Relaxed structures: ThRhGa

The amount of Zr in ThRhGa was varied, by putting it in place of one Th atom in cells of 27 and 18 atoms. In each cell the atoms and the lattice relaxed.

Zr substituting for Th in ThRhGa (P-62m), 11.1% Zr, relaxed in r2SCAN:
27
Lattice="7.1768 0.0134 4.0348 -3.5779 6.197 4.0368 -3.6 -6.2086 4.0348" pbc="T T T"
Th -1.498 -2.581 2.008
Rh -0.006 0.01 2
Th 2.985 0.007 2.008
Zr -1.426 2.469 2.014
Rh -0.028 -4.135 4.032
Rh 3.595 -2.044 4.032
Ga 0.836 -1.448 4.025
Ga -1.679 0.034 4.005
Ga 0.81 1.471 4.005
Ga -2.702 4.68 3.967
Ga -2.8 -4.718 4.062
Rh -3.6 -2.071 4.094
Ga 5.486 0.066 4.062
Rh 3.594 2.082 4.094
Th -1.491 2.583 6.018
Th 2.075 -3.594 6.089
Th -1.517 -2.58 6.061
Th -4.203 -0.026 6.057
Rh 0.002 -0.003 6.055
Th 2.993 0.023 6.061
Th 2.124 3.627 6.057
Rh -3.607 -2.098 8.011
Rh 3.621 2.075 8.011
Ga -1.681 0.011 8.076
Ga 0.831 1.461 8.076
Ga 0.871 -1.508 8.154
Rh -0.02 0.034 10.106

Zr substituting for Th in ThRhGa (P-62m), 11.1% Zr, relaxed in PBEsol:
27
Lattice="7.0811 0.0122 4.0289 -3.5304 6.1148 4.0297 -3.5511 -6.1263 4.0289" pbc="T T T"
Th -1.478 -2.548 2.007
Rh 0 0 2.001
Th 2.946 0.006 2.007
Zr -1.414 2.45 2.01
Rh -0.025 -4.081 4.027
Rh 3.547 -2.019 4.027
Ga 0.834 -1.444 4.02
Ga -1.667 0.034 3.996
Ga 0.805 1.461 3.996
Ga -2.665 4.616 3.963
Ga -2.755 -4.651 4.06
Rh -3.547 -2.04 4.081
Ga 5.405 0.06 4.06
Rh 3.54 2.052 4.081
Th -4.143 -0.022 6.047
Rh 0.003 -0.004 6.04
Th -1.472 2.549 6.011
Th 2.091 3.577 6.047
Th 2.051 -3.553 6.078
Th -1.49 -2.544 6.051
Th 2.949 0.018 6.051
Rh -3.554 -2.063 8.005
Rh 3.564 2.046 8.005
Ga 0.861 -1.492 8.138
Ga -1.666 0.007 8.062
Ga 0.826 1.446 8.062
Rh -0.019 0.033 10.091

Zr substituting for Th in ThRhGa (P-62m), 16.7% Zr, relaxed in r2SCAN:
{"group": "Amm2", "cell": {"a": 8.036, "b": 12.423, "c": 7.129}, "sites": [["Ga", "4c", 0.2383, 0, 0.2446], ["Ga", "8f", 0.2487, 0.1149, 0.8765], ["Rh", "2a", 0, 0, 0.9901], ["Rh", "2b", 0.5, 0, 0.0079], ["Rh", "8f", 0.2433, 0.1662, 0.4998], ["Th", "2b", 0.5, 0, 0.5813], ["Th", "4d", 0, 0.2086, 0.2091], ["Th", "4e", 0.5, 0.2075, 0.2054], ["Zr", "2a", 0, 0, 0.5971]]}

Zr substituting for Th in ThRhGa (P-62m), 16.7% Zr, relaxed in PBEsol:
{"group": "Amm2", "cell": {"a": 7.999, "b": 12.284, "c": 7.049}, "sites": [["Ga", "4c", 0.2384, 0, 0.2463], ["Ga", "8f", 0.2488, 0.1158, 0.8759], ["Rh", "2a", 0, 0, 0.9911], ["Rh", "2b", 0.5, 0, 0.0085], ["Rh", "8f", 0.2442, 0.1667, 0.4995], ["Th", "2b", 0.5, 0, 0.5816], ["Th", "4d", 0, 0.2085, 0.2087], ["Th", "4e", 0.5, 0.2075, 0.2057], ["Zr", "2a", 0, 0, 0.5958]]}
